Relaxed structures: SnSb

Films of SnSb with (100) faces were cut to different thicknesses. Each has the bulk's composition, and bare surfaces. The in-plane lattice was held at the bulk's, and all atoms relaxed.

SnSb (P4/mmm), relaxed in PBE (VASP):
{"group": "P4/mmm", "cell": {"a": 3.087, "c": 6.231}, "sites": [["Sb", "1b", 0, 0, 0.5], ["Sn", "1a", 0, 0, 0]]}

The (100) surface of SnSb (P4/mmm), 9.3 Å film, relaxed in PBE (VASP):
6
Lattice="3.0863 0 0 0 6.2304 0 0 0 19.2032" pbc="T T F"
Sn 0 0 6.579
Sb 0 3.115 6.552
Sn 0 0 9.602
Sb 0 3.115 9.602
Sn 0 0 12.624
Sb 0 3.115 12.651

The (100) surface of SnSb (P4/mmm), 12.4 Å film, relaxed in PBE (VASP):
8
Lattice="3.0863 0 0 0 6.2304 0 0 0 22.3049" pbc="T T F"
Sn 0 0 6.502
Sb 0 3.115 6.5
Sb 0 3.115 9.429
Sn 0 0 9.583
Sn 0 0 12.722
Sb 0 3.115 12.876
Sn 0 0 15.803
Sb 0 3.115 15.805

The (100) surface of SnSb (P4/mmm), 15.5 Å film, relaxed in PBE (VASP):
10
Lattice="3.0863 0 0 0 6.2304 0 0 0 25.4065" pbc="T T F"
Sn 0 0 6.581
Sb 0 3.115 6.567
Sb 0 3.115 9.536
Sn 0 0 9.603
Sn 0 0 12.703
Sb 0 3.115 12.703
Sn 0 0 15.803
Sb 0 3.115 15.871
Sn 0 0 18.825
Sb 0 3.115 18.839

The (100) surface of SnSb (P4/mmm), 18.6 Å film, relaxed in PBE (VASP):
12
Lattice="3.0863 0 0 0 6.2304 0 0 0 28.5081" pbc="T T F"
Sb 0 3.115 6.439
Sn 0 0 6.491
Sb 0 3.115 9.421
Sn 0 0 9.581
Sn 0 0 12.667
Sb 0 3.115 12.712
Sn 0 0 15.841
Sb 0 3.115 15.796
Sn 0 0 18.927
Sb 0 3.115 19.087
Sn 0 0 22.017
Sb 0 3.115 22.069
